Relaxed structures: Cu3NbS4

In Cu3NbS4, every S atom was replaced by Se or Te. Each began in the structure of Cu3NbS4, and the atoms and the lattice relaxed within its symmetry.

Cu3NbS4 (P-43m), relaxed in PBEsol (VASP):
{"group": "P-43m", "cell": {"a": 5.424}, "sites": [["Cu", "3d", 0, 0, 0.5], ["Nb", "1a", 0, 0, 0], ["S", "4e", 0.2453, 0.2453, 0.2453]]}

Cu3NbTe4 (P-43m), relaxed in PBEsol (VASP):
{"group": "P-43m", "cell": {"a": 5.862}, "sites": [["Cu", "3d", 0, 0, 0.5], ["Nb", "1a", 0, 0, 0], ["Te", "4e", 0.2609, 0.2609, 0.2609]]}

Cu3NbTe4 (P-43m), relaxed in PBE (ABINIT):
{"group": "P-43m", "cell": {"a": 6.007}, "sites": [["Cu", "3d", 0, 0, 0.5], ["Nb", "1a", 0, 0, 0], ["Te", "4e", 0.2566, 0.2566, 0.2566]]}

Cu3NbSe4 (P-43m), held on the lattice of Cu3NbS4, relaxed in PBEsol (VASP):
{"group": "P-43m", "cell": {"a": 5.424}, "sites": [["Cu", "3d", 0, 0, 0.5], ["Nb", "1a", 0, 0, 0], ["Se", "4e", 0.2609, 0.2609, 0.2609]]}

Cu3NbSe4 (P-43m), held on the lattice of Cu3NbS4, relaxed in PBE (ABINIT):
{"group": "P-43m", "cell": {"a": 5.538}, "sites": [["Cu", "3d", 0, 0, 0.5], ["Nb", "1a", 0, 0, 0], ["Se", "4e", 0.2572, 0.2572, 0.2572]]}
